Relaxed structures: Hf3TiN4

In Hf3TiN4, every Ti atom was replaced by V, Zr or In. Each began in the structure of Hf3TiN4, and the atoms and the lattice relaxed within its symmetry.

Hf3VN4 (Pm-3m), relaxed in PBEsol (VASP) (doubtful):
{"group": "Pm-3m", "cell": {"a": 4.415}, "sites": [["Hf", "3d", 0, 0, 0.5], ["N", "1a", 0, 0, 0], ["N", "3c", 0, 0.5, 0.5], ["V", "1b", 0.5, 0.5, 0.5]]}

Hf3VN4 (Pm-3m), relaxed in PBE (GPAW) (doubtful):
{"group": "Pm-3m", "cell": {"a": 4.474}, "sites": [["Hf", "3d", 0, 0, 0.5], ["N", "1a", 0, 0, 0], ["N", "3c", 0, 0.5, 0.5], ["V", "1b", 0.5, 0.5, 0.5]]}

Hf3VN4 (Pm-3m), relaxed in r2SCAN (VASP) (doubtful):
{"group": "Pm-3m", "cell": {"a": 4.439}, "sites": [["Hf", "3d", 0, 0, 0.5], ["N", "1a", 0, 0, 0], ["N", "3c", 0, 0.5, 0.5], ["V", "1b", 0.5, 0.5, 0.5]]}

Hf3VN4 (Pm-3m), held on the lattice of Hf3TiN4, spin-polarized, relaxed in PBEsol (VASP):
{"group": "Pm-3m", "cell": {"a": 4.436}, "sites": [["Hf", "3d", 0, 0, 0.5], ["N", "1a", 0, 0, 0], ["N", "3c", 0, 0.5, 0.5], ["V", "1b", 0.5, 0.5, 0.5]]}

Hf3VN4 (Pm-3m), held on the lattice of Hf3TiN4, spin-polarized, relaxed in PBE (GPAW) (doubtful):
{"group": "Pm-3m", "cell": {"a": 4.492}, "sites": [["Hf", "3d", 0, 0, 0.5], ["N", "1a", 0, 0, 0], ["N", "3c", 0, 0.5, 0.5], ["V", "1b", 0.5, 0.5, 0.5]]}

Hf3VN4 (Pm-3m), held on the lattice of Hf3TiN4, spin-polarized, relaxed in r2SCAN (VASP) (doubtful):
{"group": "Pm-3m", "cell": {"a": 4.459}, "sites": [["Hf", "3d", 0, 0, 0.5], ["N", "1a", 0, 0, 0], ["N", "3c", 0, 0.5, 0.5], ["V", "1b", 0.5, 0.5, 0.5]]}
